Relaxed structures: Pb6S5Se

Biaxial strain was applied to Pb6S5Se in the (0001) plane. Positive strain is tensile. Indices refer to the conventional cell of the ordered crystal (P-3m1). On the cubic axes of the simpler crystal in which S and Se aren't told apart, (0001) is of the type {111}. The atoms and the rest of the lattice relaxed, so that the only stress is the imposed one.

Pb6S5Se (P-3m1), +1.5% biaxial strain in the (0001) plane, relaxed in PBE (VASP):
{"group": "P-3m1", "cell": {"a": 4.336, "c": 20.624}, "sites": [["Pb", "2c", 0, 0, 0.247], ["Pb", "2d", "1/3", "2/3", 0.4114], ["Pb", "2d", "1/3", "2/3", 0.9177], ["S", "1a", 0, 0, 0], ["S", "2d", "1/3", "2/3", 0.1647], ["S", "2d", "1/3", "2/3", 0.6707], ["Se", "1b", 0, 0, 0.5]]}

Pb6S5Se (P-3m1), +3% biaxial strain in the (0001) plane, relaxed in PBE (VASP):
{"group": "P-3m1", "cell": {"a": 4.4, "c": 20.306}, "sites": [["Pb", "2c", 0, 0, 0.2469], ["Pb", "2d", "1/3", "2/3", 0.4113], ["Pb", "2d", "1/3", "2/3", 0.9177], ["S", "1a", 0, 0, 0], ["S", "2d", "1/3", "2/3", 0.1647], ["S", "2d", "1/3", "2/3", 0.6707], ["Se", "1b", 0, 0, 0.5]]}

Pb6S5Se (P-3m1), +4.5% biaxial strain in the (0001) plane, relaxed in PBE (VASP):
{"group": "P-3m1", "cell": {"a": 4.464, "c": 19.982}, "sites": [["Pb", "2c", 0, 0, 0.2468], ["Pb", "2d", "1/3", "2/3", 0.4112], ["Pb", "2d", "1/3", "2/3", 0.9177], ["S", "1a", 0, 0, 0], ["S", "2d", "1/3", "2/3", 0.1646], ["S", "2d", "1/3", "2/3", 0.6708], ["Se", "1b", 0, 0, 0.5]]}

Pb6S5Se (P-3m1), +4.5% biaxial strain in the (0001) plane, other dimensions held, relaxed in PBE (VASP):
{"group": "P-3m1", "cell": {"a": 4.464, "c": 20.939}, "sites": [["Pb", "2c", 0, 0, 0.247], ["Pb", "2d", "1/3", "2/3", 0.4115], ["Pb", "2d", "1/3", "2/3", 0.9176], ["S", "1a", 0, 0, 0], ["S", "2d", "1/3", "2/3", 0.1647], ["S", "2d", "1/3", "2/3", 0.6706], ["Se", "1b", 0, 0, 0.5]]}
